Relaxed structures: CrRh2Te4

Biaxial strain was applied to CrRh2Te4 in the (100) plane. Positive strain is tensile. The atoms and the rest of the lattice relaxed, so that the only stress is the imposed one.

CrRh2Te4 (C2/m), spin-polarized, relaxed in PBEsol (VASP):
{"group": "C2/m", "cell": {"a": 12.783, "b": 4.016, "c": 6.971, "beta": 121.92}, "sites": [["Cr", "2a", 0, 0, 0], ["Rh", "4i", 0.2457, 0.5, 0.735], ["Te", "4i", 0.1252, 0, 0.4621], ["Te", "4i", 0.1292, 0.5, 0.9615]]}

CrRh2Te4 (C2/m), -1% biaxial strain in the (100) plane, spin-polarized, relaxed in PBEsol (VASP):
{"group": "C2/m", "cell": {"a": 12.837, "b": 3.976, "c": 6.901, "beta": 121.36}, "sites": [["Cr", "2a", 0, 0, 0], ["Rh", "4i", 0.2451, 0.5, 0.7336], ["Te", "4i", 0.1239, 0, 0.4607], ["Te", "4i", 0.1289, 0.5, 0.9615]]}

CrRh2Te4 (C2/m), -2% biaxial strain in the (100) plane, spin-polarized, relaxed in PBEsol (VASP):
{"group": "C2/m", "cell": {"a": 12.89, "b": 3.935, "c": 6.831, "beta": 120.81}, "sites": [["Cr", "2a", 0, 0, 0], ["Rh", "4i", 0.2441, 0.5, 0.7315], ["Te", "4i", 0.1223, 0, 0.4586], ["Te", "4i", 0.1288, 0.5, 0.9621]]}

CrRh2Te4 (C2/m), -3% biaxial strain in the (100) plane, spin-polarized, relaxed in PBEsol (VASP):
{"group": "C2/m", "cell": {"a": 12.949, "b": 3.895, "c": 6.762, "beta": 120.2}, "sites": [["Cr", "2a", 0, 0, 0], ["Rh", "4i", 0.2433, 0.5, 0.7295], ["Te", "4i", 0.1206, 0, 0.457], ["Te", "4i", 0.1288, 0.5, 0.9629]]}

CrRh2Te4 (C2/m), -3% biaxial strain in the (100) plane, other dimensions held, spin-polarized, relaxed in PBEsol (VASP):
{"group": "C2/m", "cell": {"a": 12.677, "b": 3.895, "c": 6.762, "beta": 121.14}, "sites": [["Cr", "2a", 0, 0, 0], ["Rh", "4i", 0.2418, 0.5, 0.7271], ["Te", "4i", 0.1173, 0, 0.4535], ["Te", "4i", 0.1278, 0.5, 0.962]]}
